Cubic KCd4La from first principles

KCd4La was built from BaMg4La (F-43m; itself made from LaRh2 by substitution) by replacing Mg by Cd, then replacing Ba by K.

VASP relaxed the cell in PBEsol, with PBE PAW potentials (K_sv, Cd, La), a 450 eV cutoff, Gaussian smearing of 0.1 eV. A copy was also relaxed with the machine-learned potential PET-MAD-S 1.6.

Computing times, on virtual CPUs of a shared server
Method | k-points | One run
PBEsol (VASP) | 7×7×7 | 78 s on 1 CPU
PET-MAD-S 1.6 | n/a | under 1 s on 1 CPU
One run is the wall time to compute the 6-atom cell from scratch, at fixed geometry with those k-points, plus any analysis of its bands, orbitals and charges, which differs between methods.

The density of states is a broadened average over interpolated bands, and can be 20% or more from the value at the Fermi level itself.

Property | PBEsol | PET-MAD-S 1.6
Formation energy (eV/atom) | −0.124 | −0.177
Volume per atom (Å³) | 25.99 | 26.56
Bulk modulus (GPa) | n/a | 40
Density of states at E_F (states/eV per atom) | 0.75 | n/a

It has no band gap in PBEsol, and the states at the Fermi level are mainly Cd p and La d.

At 0 K, PET-MAD-S 1.6 finds no imaginary vibration in a supercell of 48 atoms.

Cubic, F-43m (No. 216), with a = 8.544 Å
Cd 16e (0.125, 0.125, 0.375)
K 4a (0, 0, 0)
La 4d (1/4, 1/4, 3/4)